Relaxed structures: In4N2PAs

In In4N2PAs, a fraction x of the In atoms was replaced by Al. Every composition used one cell of 8 atoms with 4 of these sites, and the atoms and the lattice relaxed.

In4N2PAs (Pmm2), relaxed in PBEsol (our DFT code):
{"group": "Pmm2", "cell": {"a": 3.864, "b": 7.761, "c": 5.479}, "sites": [["As", "1a", 0, 0, 0.2482], ["In", "1c", 0.5, 0, 0.5572], ["In", "1d", 0.5, 0.5, 0.5371], ["In", "2g", 0, 0.2566, 0.954], ["N", "2h", 0.5, 0.254, 0.7496], ["P", "1b", 0, 0.5, 0.2503]]}

In4N2PAs (Pmm2), relaxed in HISS (our DFT code):
{"group": "Pmm2", "cell": {"a": 3.855, "b": 7.715, "c": 5.431}, "sites": [["As", "1a", 0, 0, 0.2494], ["In", "1c", 0.5, 0, 0.5548], ["In", "1d", 0.5, 0.5, 0.5373], ["In", "2g", 0, 0.2558, 0.9542], ["N", "2h", 0.5, 0.2538, 0.7499], ["P", "1b", 0, 0.5, 0.2503]]}

In4N2PAs (Pmm2), relaxed in HSE06 (our DFT code):
{"group": "Pmm2", "cell": {"a": 3.881, "b": 7.772, "c": 5.475}, "sites": [["As", "1a", 0, 0, 0.2491], ["In", "1c", 0.5, 0, 0.5554], ["In", "1d", 0.5, 0.5, 0.5372], ["In", "2g", 0, 0.256, 0.9541], ["N", "2h", 0.5, 0.2539, 0.7499], ["P", "1b", 0, 0.5, 0.2504]]}

In4N2PAs (Pmm2), relaxed in LDA (CP2K):
{"group": "Pmm2", "cell": {"a": 3.836, "b": 7.711, "c": 5.463}, "sites": [["As", "1a", 0, 0, 0.2479], ["In", "1c", 0.5, 0, 0.5567], ["In", "1d", 0.5, 0.5, 0.5367], ["In", "2g", 0, 0.2567, 0.9546], ["N", "2h", 0.5, 0.254, 0.7496], ["P", "1b", 0, 0.5, 0.2503]]}

AlIn3N2PAs (Pm), relaxed in r2SCAN (our DFT code):
{"group": "Pm", "cell": {"a": 5.372, "b": 3.694, "c": 7.736, "beta": 90.2}, "sites": [["Al", "1a", 0.0574, 0, 0.7428], ["As", "1a", 0.7701, 0, 0.9822], ["In", "1a", 0.0346, 0, 0.2568], ["In", "1b", 0.438, 0.5, 0.9971], ["In", "1b", 0.4592, 0.5, 0.5042], ["N", "1b", 0.2143, 0.5, 0.7453], ["N", "1b", 0.2582, 0.5, 0.2538], ["P", "1a", 0.7683, 0, 0.5178]]}

AlIn3N2PAs (Pm), relaxed in PBEsol (our DFT code):
{"group": "Pm", "cell": {"a": 5.407, "b": 3.639, "c": 7.725, "beta": 90.22}, "sites": [["Al", "1a", 0.0621, 0, 0.7413], ["As", "1a", 0.7724, 0, 0.981], ["In", "1a", 0.0315, 0, 0.2583], ["In", "1b", 0.4323, 0.5, 0.9977], ["In", "1b", 0.4582, 0.5, 0.5034], ["N", "1b", 0.2169, 0.5, 0.7447], ["N", "1b", 0.2577, 0.5, 0.2542], ["P", "1a", 0.7689, 0, 0.5194]]}

AlIn3N2PAs (Pm), relaxed in HSE06 (our DFT code):
{"group": "Pm", "cell": {"a": 5.343, "b": 3.706, "c": 7.714, "beta": 90.22}, "sites": [["Al", "1a", 0.0575, 0, 0.7432], ["As", "1a", 0.7686, 0, 0.9823], ["In", "1a", 0.0353, 0, 0.2563], ["In", "1b", 0.4393, 0.5, 0.9974], ["In", "1b", 0.4593, 0.5, 0.5042], ["N", "1b", 0.2152, 0.5, 0.7453], ["N", "1b", 0.2574, 0.5, 0.2539], ["P", "1a", 0.7675, 0, 0.5174]]}

Al2In2N2PAs (Pmm2), relaxed in r2SCAN (our DFT code):
{"group": "Pmm2", "cell": {"a": 3.826, "b": 7.103, "c": 5.227}, "sites": [["Al", "1c", 0.5, 0, 0.559], ["Al", "1d", 0.5, 0.5, 0.5445], ["As", "1a", 0, 0, 0.284], ["In", "2g", 0, 0.256, 0.9444], ["N", "2h", 0.5, 0.2528, 0.7187], ["P", "1b", 0, 0.5, 0.2862]]}

Al2In2N2PAs (Pmm2), relaxed in PBEsol (our DFT code):
{"group": "Pmm2", "cell": {"a": 3.853, "b": 6.889, "c": 5.314}, "sites": [["Al", "1c", 0.5, 0, 0.5601], ["Al", "1d", 0.5, 0.5, 0.546], ["As", "1a", 0, 0, 0.2859], ["In", "2g", 0, 0.2575, 0.936], ["N", "2h", 0.5, 0.2527, 0.7227], ["P", "1b", 0, 0.5, 0.2906]]}

Al2In2N2PAs (Pmm2), relaxed in HISS (our DFT code):
{"group": "Pmm2", "cell": {"a": 3.786, "b": 7.127, "c": 5.155}, "sites": [["Al", "1c", 0.5, 0, 0.559], ["Al", "1d", 0.5, 0.5, 0.5442], ["As", "1a", 0, 0, 0.281], ["In", "2g", 0, 0.2557, 0.9464], ["N", "2h", 0.5, 0.253, 0.7202], ["P", "1b", 0, 0.5, 0.2825]]}

Al2In2N2PAs (Pmm2), relaxed in HSE06 (our DFT code):
{"group": "Pmm2", "cell": {"a": 3.817, "b": 7.143, "c": 5.187}, "sites": [["Al", "1c", 0.5, 0, 0.5597], ["Al", "1d", 0.5, 0.5, 0.5445], ["As", "1a", 0, 0, 0.2827], ["In", "2g", 0, 0.2559, 0.9452], ["N", "2h", 0.5, 0.253, 0.7191], ["P", "1b", 0, 0.5, 0.2846]]}

Al2In2N2PAs (Pmm2), relaxed in LDA (CP2K):
{"group": "Pmm2", "cell": {"a": 3.822, "b": 6.863, "c": 5.273}, "sites": [["Al", "1c", 0.5, 0, 0.5592], ["Al", "1d", 0.5, 0.5, 0.5458], ["As", "1a", 0, 0, 0.2864], ["In", "2g", 0, 0.2575, 0.9376], ["N", "2h", 0.5, 0.2526, 0.7213], ["P", "1b", 0, 0.5, 0.2908]]}

Al3InN2PAs (Pmm2), relaxed in r2SCAN (our DFT code):
{"group": "Pmm2", "cell": {"a": 3.503, "b": 7.336, "c": 5.122}, "sites": [["Al", "1c", 0.5, 0, 0.5743], ["Al", "2g", 0, 0.2397, 0.9457], ["As", "1a", 0, 0, 0.2611], ["In", "1d", 0.5, 0.5, 0.5414], ["N", "2h", 0.5, 0.2271, 0.7666], ["P", "1b", 0, 0.5, 0.1985]]}

Al3InN2PAs (Pmm2), relaxed in PBEsol (our DFT code):
{"group": "Pmm2", "cell": {"a": 3.38, "b": 7.419, "c": 5.219}, "sites": [["Al", "1c", 0.5, 0, 0.5801], ["Al", "2g", 0, 0.24, 0.9441], ["As", "1a", 0, 0, 0.2546], ["In", "1d", 0.5, 0.5, 0.556], ["N", "2h", 0.5, 0.2243, 0.7638], ["P", "1b", 0, 0.5, 0.1936]]}

Al3InN2PAs (Pmm2), relaxed in HSE06 (our DFT code):
{"group": "Pmm2", "cell": {"a": 3.531, "b": 7.315, "c": 5.078}, "sites": [["Al", "1c", 0.5, 0, 0.5734], ["Al", "2g", 0, 0.2396, 0.9451], ["As", "1a", 0, 0, 0.263], ["In", "1d", 0.5, 0.5, 0.5401], ["N", "2h", 0.5, 0.2292, 0.7666], ["P", "1b", 0, 0.5, 0.2002]]}

Al4N2PAs (Pmm2), relaxed in PBEsol (our DFT code):
{"group": "Pmm2", "cell": {"a": 3.441, "b": 7.049, "c": 4.989}, "sites": [["Al", "1c", 0.5, 0, 0.5803], ["Al", "1d", 0.5, 0.5, 0.5515], ["Al", "2g", 0, 0.2593, 0.9396], ["As", "1a", 0, 0, 0.2435], ["N", "2h", 0.5, 0.2544, 0.7486], ["P", "1b", 0, 0.5, 0.2484]]}

Al4N2PAs (Pmm2), relaxed in HSE06 (our DFT code):
{"group": "Pmm2", "cell": {"a": 3.506, "b": 7.039, "c": 4.914}, "sites": [["Al", "1c", 0.5, 0, 0.5702], ["Al", "1d", 0.5, 0.5, 0.5498], ["Al", "2g", 0, 0.2568, 0.9409], ["As", "1a", 0, 0, 0.2487], ["N", "2h", 0.5, 0.2542, 0.7498], ["P", "1b", 0, 0.5, 0.2498]]}
